Relaxed structures: VMoO5

In VMoO5, every V atom was replaced by Zr, Hf or W. Each began in the structure of VMoO5, and the atoms and the lattice relaxed within its symmetry.

VMoO5 (I4mm), unstable to distortion according to a learned potential, relaxed in r2SCAN (VASP):
{"group": "I4mm", "cell": {"a": 5.073, "c": 8.9}, "sites": [["Mo", "2a", 0, 0, 0.2014], ["O", "2a", 0, 0, 0.9977], ["O", "8c", 0.2474, 0.2474, 0.7507], ["V", "2a", 0, 0, 0.798]]}

ZrMoO5 (I4mm), unstable to distortion according to a learned potential, relaxed in r2SCAN (VASP):
{"group": "I4mm", "cell": {"a": 5.295, "c": 9.696}, "sites": [["Mo", "2a", 0, 0, 0.1968], ["O", "2a", 0, 0, 0.0107], ["O", "8c", 0.2384, 0.2384, 0.2474], ["Zr", "2a", 0, 0, 0.8028]]}

HfMoO5 (I4mm), unstable to distortion according to a learned potential, relaxed in r2SCAN (VASP):
{"group": "I4mm", "cell": {"a": 5.265, "c": 9.592}, "sites": [["Hf", "2a", 0, 0, 0.8027], ["Mo", "2a", 0, 0, 0.1973], ["O", "2a", 0, 0, 0.0088], ["O", "8c", 0.2397, 0.2397, 0.2478]]}

HfMoO5 (I4mm), held on the lattice of VMoO5, relaxed in r2SCAN (VASP):
{"group": "I4mm", "cell": {"a": 5.073, "c": 8.9}, "sites": [["Hf", "2a", 0, 0, 0.788], ["Mo", "2a", 0, 0, 0.1948], ["O", "2a", 0, 0, 0.9991], ["O", "8c", 0.2372, 0.2372, 0.2545]]}

HfMoO5 (I4mm), held on the lattice of VMoO5, relaxed in PBEsol (VASP):
{"group": "I4mm", "cell": {"a": 5.065, "c": 8.886}, "sites": [["Hf", "2a", 0, 0, 0.787], ["Mo", "2a", 0, 0, 0.194], ["O", "2a", 0, 0, 0.9982], ["O", "8c", 0.2367, 0.2367, 0.2552]]}
